Relaxed structures: ZrCu2Ga

In ZrCu2Ga, every Ga atom was replaced by Zn, Ge, Cd or In. Each began in the structure of ZrCu2Ga, and the atoms and the lattice relaxed within its symmetry.

ZrCu2Ga (Fm-3m), relaxed in rMS-RPBEl (VASP):
{"group": "Fm-3m", "cell": {"a": 6.194}, "sites": [["Cu", "8c", 0.25, 0.25, 0.25], ["Ga", "4b", 0, 0, 0.5], ["Zr", "4a", 0, 0, 0]]}

ZrCu2Ga (Fm-3m), relaxed in WC (SIESTA):
{"group": "Fm-3m", "cell": {"a": 6.15}, "sites": [["Cu", "8c", 0.25, 0.25, 0.25], ["Ga", "4b", 0, 0, 0.5], ["Zr", "4a", 0, 0, 0]]}

ZrCu2Zn (Fm-3m), relaxed in rMS-RPBEl (VASP):
{"group": "Fm-3m", "cell": {"a": 6.176}, "sites": [["Cu", "8c", 0.25, 0.25, 0.25], ["Zn", "4b", 0, 0, 0.5], ["Zr", "4a", 0, 0, 0]]}

ZrCu2Ge (Fm-3m), unstable to distortion according to a learned potential, relaxed in PBEsol (our DFT code):
{"group": "Fm-3m", "cell": {"a": 6.181}, "sites": [["Cu", "8c", 0.25, 0.25, 0.25], ["Ge", "4b", 0, 0, 0.5], ["Zr", "4a", 0, 0, 0]]}

ZrCu2Ge (Fm-3m), unstable to distortion according to a learned potential, relaxed in LDA (VASP):
{"group": "Fm-3m", "cell": {"a": 6.126}, "sites": [["Cu", "8c", 0.25, 0.25, 0.25], ["Ge", "4b", 0, 0, 0.5], ["Zr", "4a", 0, 0, 0]]}

ZrCu2Ge (Fm-3m), unstable to distortion according to a learned potential, relaxed in rMS-RPBEl (VASP):
{"group": "Fm-3m", "cell": {"a": 6.223}, "sites": [["Cu", "8c", 0.25, 0.25, 0.25], ["Ge", "4b", 0, 0, 0.5], ["Zr", "4a", 0, 0, 0]]}

ZrCu2Ge (Fm-3m), unstable to distortion according to a learned potential, relaxed in HSE06 (our DFT code):
{"group": "Fm-3m", "cell": {"a": 6.223}, "sites": [["Cu", "8c", 0.25, 0.25, 0.25], ["Ge", "4b", 0, 0, 0.5], ["Zr", "4a", 0, 0, 0]]}

ZrCu2Ge (Fm-3m), unstable to distortion according to a learned potential, relaxed in WC (SIESTA):
{"group": "Fm-3m", "cell": {"a": 6.188}, "sites": [["Cu", "8c", 0.25, 0.25, 0.25], ["Ge", "4b", 0, 0, 0.5], ["Zr", "4a", 0, 0, 0]]}

ZrCu2Cd (Fm-3m), relaxed in r2SCAN (our DFT code):
{"group": "Fm-3m", "cell": {"a": 6.351}, "sites": [["Cd", "4b", 0, 0, 0.5], ["Cu", "8c", 0.25, 0.25, 0.25], ["Zr", "4a", 0, 0, 0]]}

ZrCu2Cd (Fm-3m), relaxed in PBEsol (our DFT code):
{"group": "Fm-3m", "cell": {"a": 6.304}, "sites": [["Cd", "4b", 0, 0, 0.5], ["Cu", "8c", 0.25, 0.25, 0.25], ["Zr", "4a", 0, 0, 0]]}

ZrCu2Cd (Fm-3m), relaxed in rMS-RPBEl (VASP):
{"group": "Fm-3m", "cell": {"a": 6.363}, "sites": [["Cd", "4b", 0, 0, 0.5], ["Cu", "8c", 0.25, 0.25, 0.25], ["Zr", "4a", 0, 0, 0]]}

ZrCu2Cd (Fm-3m), relaxed in HSE06 (our DFT code):
{"group": "Fm-3m", "cell": {"a": 6.384}, "sites": [["Cd", "4b", 0, 0, 0.5], ["Cu", "8c", 0.25, 0.25, 0.25], ["Zr", "4a", 0, 0, 0]]}

ZrCu2In (Fm-3m), relaxed in rMS-RPBEl (VASP):
{"group": "Fm-3m", "cell": {"a": 6.394}, "sites": [["Cu", "8c", 0.25, 0.25, 0.25], ["In", "4b", 0, 0, 0.5], ["Zr", "4a", 0, 0, 0]]}

ZrCu2In (Fm-3m), relaxed in HSE06 (our DFT code):
{"group": "Fm-3m", "cell": {"a": 6.409}, "sites": [["Cu", "8c", 0.25, 0.25, 0.25], ["In", "4b", 0, 0, 0.5], ["Zr", "4a", 0, 0, 0]]}

ZrCu2Cd (Fm-3m), held on the lattice of ZrCu2Ga, relaxed in r2SCAN (our DFT code):
{"group": "Fm-3m", "cell": {"a": 6.18}, "sites": [["Cd", "4b", 0, 0, 0.5], ["Cu", "8c", 0.25, 0.25, 0.25], ["Zr", "4a", 0, 0, 0]]}

ZrCu2Cd (Fm-3m), held on the lattice of ZrCu2Ga, relaxed in PBEsol (our DFT code):
{"group": "Fm-3m", "cell": {"a": 6.146}, "sites": [["Cd", "4b", 0, 0, 0.5], ["Cu", "8c", 0.25, 0.25, 0.25], ["Zr", "4a", 0, 0, 0]]}

ZrCu2Cd (Fm-3m), held on the lattice of ZrCu2Ga, relaxed in rMS-RPBEl (VASP):
{"group": "Fm-3m", "cell": {"a": 6.195}, "sites": [["Cd", "4b", 0, 0, 0.5], ["Cu", "8c", 0.25, 0.25, 0.25], ["Zr", "4a", 0, 0, 0]]}

ZrCu2Cd (Fm-3m), held on the lattice of ZrCu2Ga, relaxed in HSE06 (our DFT code):
{"group": "Fm-3m", "cell": {"a": 6.208}, "sites": [["Cd", "4b", 0, 0, 0.5], ["Cu", "8c", 0.25, 0.25, 0.25], ["Zr", "4a", 0, 0, 0]]}
